Hexagonal Zr5AgSn3 from first principles

This crystal was modelled from Zr5CuSn3 (P63/mcm) by replacing Cu by Ag.

Method
r2SCAN: meta-GGA DFT (VASP), gave the structure
PBEsol: plane-wave DFT (VASP), relaxed for itself
SevenNet-l3i5: machine-learned potential, relaxed for itself

Computing times, on virtual CPUs of a shared Intel Xeon server
Method | k-points | One run
r2SCAN (VASP) | 5×5×6 | not given
r2SCAN (GPAW) | 5×5×6 | 45 min on 8 CPUs
PBEsol (VASP) | 5×5×6 | not given
SevenNet-l3i5 | n/a | 1 s on 1 CPU
One run is the wall time to compute the 18-atom cell from scratch, at fixed geometry with those k-points, plus any analysis of its bands, orbitals and charges, which differs between methods.

The density of states is a broadened average over interpolated bands, and can be 20% or more from the value at the Fermi level itself.

Structure
The crystal is hexagonal (P63/mcm). Its primitive cell in POSCAR format:
Zr5AgSn3
1.0
0 4.3662 -7.5625
0 4.3662 7.5625
5.9309 0 0
Ag Zr Sn
2 10 6
Direct
0 0 0
0 0 0.5
0.3333 0.6667 0
0.6667 0.3333 0
0.6667 0.3333 0.5
0.3333 0.6667 0.5
0.7155 0 0.75
0 0.7155 0.75
0.2845 0.2845 0.75
0.2845 0 0.25
0 0.2845 0.25
0.7155 0.7155 0.25
0.3766 0 0.75
0 0.3766 0.75
0.6234 0.6234 0.75
0.6234 0 0.25
0 0.6234 0.25
0.3766 0.3766 0.25

Properties
Property | Method and value
Formation energy (eV/atom) | r2SCAN gives −0.556, PBEsol gives −0.578, SevenNet-l3i5 gives −0.492
Volume per atom (Å³) | r2SCAN gives 21.76, PBEsol gives 21.12, SevenNet-l3i5 gives 22.05
Bulk modulus (GPa) | SevenNet-l3i5 gives 107
Density of states within 0.4 eV of E_F (states/eV per atom) | r2SCAN gives 0.69, PBEsol gives 0.73

It has no band gap in r2SCAN, and the states at the Fermi level are mainly Zr d.

Stability
At 0 K, SevenNet-l3i5 finds no imaginary vibration in a supercell of 36 atoms.